Re3Fe3AlGa (Fmmm)

This crystal was modelled from Mn3Fe3Ga2 (Pmmm) by replacing Mn by Re, then replacing 50% of the Ga by Al in an ordered pattern.

Method
VASP relaxed the cell in r2SCAN, with PBE PAW potentials (Al, Fe, Ga_d, Re), a 450 eV cutoff, Gaussian smearing of 0.1 eV. A copy was also relaxed with PBEsol (GPAW) and the machine-learned potential PET-OMat-S.

Computing times, on virtual CPUs of a shared Intel Xeon server
Method | k-points | One run
r2SCAN (VASP) | 7×7×7 | not given
r2SCAN (GPAW) | 7×7×7 | 50 min on 8 CPUs
PBEsol (GPAW) | 7×7×7 | 19 min on 8 CPUs
PET-OMat-S | n/a | under 1 s on 1 CPU
PBEsol+DMFT (w2dynamics) | 8×8×8 | not given
One run is the wall time to compute the 16-atom cell from scratch, at fixed geometry with those k-points, plus any analysis of its bands, orbitals and charges, which differs between methods. DMFT's k-points and times are for primitive cells, which can have fewer atoms, and one run covers its bands and all the iterations of its loop.

r2SCAN tends to overstate a metal's moments. The spins were started parallel, and another order may lie lower.

Structure
The crystal is orthorhombic (Fmmm). Its primitive cell in extended XYZ format, in Å:
16
Lattice="-4.1283 3.1325 0 4.1283 3.1325 0 0 3.1325 -8.3476" pbc="T T T"
Re -4.122 3.133 0
Re -0.006 3.133 0
Re 0 4.699 -6.227
Re 0 7.831 -6.227
Re 0 4.699 -2.121
Re 0 1.566 -2.121
Fe 0 3.133 -4.174
Fe 0 6.265 -4.174
Fe 2.064 1.567 0
Fe 2.064 4.698 0
Fe 2.064 4.699 -4.174
Fe -2.064 4.699 -4.174
Al -2.064 6.265 -6.271
Al -2.064 3.133 -2.076
Ga 2.064 6.265 -6.256
Ga 2.064 3.133 -2.091

Stability
At 0 K, PET-OMat-S finds no imaginary vibration in a supercell of 64 atoms. In r2SCAN it is unstable against its elements.

Properties
Property | r2SCAN | PBEsol | PET-OMat-S
Formation energy (eV/atom) | 0.035 | 0.070 | 0.067
Spin moment per atom (μB) | 1.00 | 0.66 | n/a
Volume per atom (Å³) | 13.49 | 13.06 | 13.51
Bulk modulus (GPa) | n/a | n/a | 194

It has no band gap in r2SCAN, and the states at the Fermi level are mainly Re d and Fe d. r2SCAN-L in the program VASP has no result, as it failed a test of convergence. Dynamical mean-field theory (PBEsol+DMFT in w2dynamics; U = 6.6 eV and J = 0.82 eV on Fe d) describes the paramagnet at 600 K. Such results depend on U and J. The paramagnet is a metal whose carriers scatter off the localised d electrons of Fe, so no mass enhancement is given. It has unscreened d moments of up to 2.2 μB.